Relaxed structures: InGaAlN3

One point defect at a time was put into InGaAlN3: N vacancy (next to 3 Ga and 1 In); H interstitial. The perfect cell has 24 atoms. Its lattice was held, and the atoms relaxed.

A neutral N vacancy (next to 3 Ga and 1 In) in InGaAlN3 (P3m1), 24-atom cell, spin-polarized, relaxed in PBEsol (VASP):
{"group": "P3m1", "cell": {"a": 6.517, "c": 8.082}, "sites": [["Al", "1c", "2/3", "1/3", 0.9285], ["Al", "3d", 0.1649, 0.3298, 0.9221], ["Ga", "1b", "1/3", "2/3", 0.2345], ["Ga", "3d", 0.3391, 0.1696, 0.2429], ["In", "1a", 0, 0, 0.547], ["In", "3d", 0.0009, 0.5004, 0.5872], ["N", "1b", "1/3", "2/3", 0.9913], ["N", "1c", "2/3", "1/3", 0.6992], ["N", "3d", 0.0025, 0.5013, 0.3183], ["N", "3d", 0.1604, 0.3208, 0.6906], ["N", "3d", 0.3312, 0.1656, 0.0002]]}

A neutral H interstitial in InGaAlN3 (P3m1), 24-atom cell, relaxed in PBEsol (VASP):
{"group": "P3m1", "cell": {"a": 6.517, "c": 8.082}, "sites": [["Al", "1c", "2/3", "1/3", 0.9283], ["Al", "3d", 0.1575, 0.315, 0.9285], ["Ga", "1b", "1/3", "2/3", 0.2539], ["Ga", "3d", 0.3319, 0.1659, 0.2428], ["H", "1b", "1/3", "2/3", 0.8471], ["In", "1a", 0, 0, 0.5847], ["In", "3d", 0.501, 0.002, 0.5849], ["N", "1a", 0, 0, 0.3181], ["N", "1b", "1/3", "2/3", 0.9788], ["N", "1c", "2/3", "1/3", 0.6997], ["N", "3d", 0.0008, 0.5004, 0.3145], ["N", "3d", 0.1671, 0.3341, 0.7], ["N", "3d", 0.3332, 0.1666, 0.0006]]}
